Relaxed structures: KNb4O5F

Shear strain was applied to KNb4O5F between [100] and [001]. The strain is the decrease of the right angle between them, in hundredths of a radian. Only the atoms relaxed in the strained cells.

KNb4O5F (P4/mmm), relaxed in r2SCAN (VASP):
{"group": "P4/mmm", "cell": {"a": 4.161, "c": 8.374}, "sites": [["F", "1d", 0.5, 0.5, 0.5], ["K", "1b", 0, 0, 0.5], ["Nb", "2f", 0, 0.5, 0], ["Nb", "2h", 0.5, 0.5, 0.2379], ["O", "1a", 0, 0, 0], ["O", "4i", 0, 0.5, 0.251]]}

KNb4O5F (P4/mmm), relaxed in PBEsol (VASP):
{"group": "P4/mmm", "cell": {"a": 4.139, "c": 8.338}, "sites": [["F", "1d", 0.5, 0.5, 0.5], ["K", "1b", 0, 0, 0.5], ["Nb", "2f", 0, 0.5, 0], ["Nb", "2h", 0.5, 0.5, 0.2382], ["O", "1a", 0, 0, 0], ["O", "4i", 0, 0.5, 0.2507]]}

KNb4O5F (P4/mmm), +1.8% shear strain between [100] and [001], relaxed in r2SCAN (VASP):
{"group": "P2/m", "cell": {"a": 4.161, "b": 4.161, "c": 8.375, "beta": 91.03}, "sites": [["F", "1h", 0.5, 0.5, 0.5], ["K", "1c", 0, 0, 0.5], ["Nb", "1b", 0, 0.5, 0], ["Nb", "1d", 0.5, 0, 0], ["Nb", "2n", 0.4955, 0.5, 0.7621], ["O", "1a", 0, 0, 0], ["O", "2m", 0.4934, 0, 0.749], ["O", "2n", 0.0054, 0.5, 0.251]]}

KNb4O5F (P4/mmm), +1.8% shear strain between [100] and [001], relaxed in PBEsol (VASP):
{"group": "P2/m", "cell": {"a": 4.139, "b": 4.139, "c": 8.339, "beta": 91.03}, "sites": [["F", "1h", 0.5, 0.5, 0.5], ["K", "1c", 0, 0, 0.5], ["Nb", "1b", 0, 0.5, 0], ["Nb", "1d", 0.5, 0, 0], ["Nb", "2n", 0.4953, 0.5, 0.7618], ["O", "1a", 0, 0, 0], ["O", "2m", 0.4933, 0, 0.7494], ["O", "2n", 0.0056, 0.5, 0.2506]]}

KNb4O5F (P4/mmm), +3.6% shear strain between [100] and [001], relaxed in r2SCAN (VASP):
{"group": "P2/m", "cell": {"a": 4.162, "b": 4.161, "c": 8.376, "beta": 92.06}, "sites": [["F", "1h", 0.5, 0.5, 0.5], ["K", "1c", 0, 0, 0.5], ["Nb", "1b", 0, 0.5, 0], ["Nb", "1d", 0.5, 0, 0], ["Nb", "2n", 0.491, 0.5, 0.762], ["O", "1a", 0, 0, 0], ["O", "2m", 0.4868, 0, 0.749], ["O", "2n", 0.0107, 0.5, 0.251]]}

KNb4O5F (P4/mmm), +3.6% shear strain between [100] and [001], relaxed in PBEsol (VASP):
{"group": "P2/m", "cell": {"a": 4.14, "b": 4.139, "c": 8.34, "beta": 92.06}, "sites": [["F", "1h", 0.5, 0.5, 0.5], ["K", "1c", 0, 0, 0.5], ["Nb", "1b", 0, 0.5, 0], ["Nb", "1d", 0.5, 0, 0], ["Nb", "2n", 0.4905, 0.5, 0.7617], ["O", "1a", 0, 0, 0], ["O", "2m", 0.4866, 0, 0.7493], ["O", "2n", 0.0111, 0.5, 0.2506]]}

KNb4O5F (P4/mmm), +5.4% shear strain between [100] and [001], relaxed in r2SCAN (VASP):
{"group": "P2/m", "cell": {"a": 4.162, "b": 4.161, "c": 8.378, "beta": 93.09}, "sites": [["F", "1h", 0.5, 0.5, 0.5], ["K", "1c", 0, 0, 0.5], ["Nb", "1b", 0, 0.5, 0], ["Nb", "1d", 0.5, 0, 0], ["Nb", "2n", 0.4863, 0.5, 0.7618], ["O", "1a", 0, 0, 0], ["O", "2m", 0.4802, 0, 0.749], ["O", "2n", 0.0162, 0.5, 0.2509]]}

KNb4O5F (P4/mmm), +5.4% shear strain between [100] and [001], relaxed in PBEsol (VASP):
{"group": "P2/m", "cell": {"a": 4.14, "b": 4.139, "c": 8.341, "beta": 93.09}, "sites": [["F", "1h", 0.5, 0.5, 0.5], ["K", "1c", 0, 0, 0.5], ["Nb", "1b", 0, 0.5, 0], ["Nb", "1d", 0.5, 0, 0], ["Nb", "2n", 0.4858, 0.5, 0.7615], ["O", "1a", 0, 0, 0], ["O", "2m", 0.48, 0, 0.7493], ["O", "2n", 0.0166, 0.5, 0.2506]]}
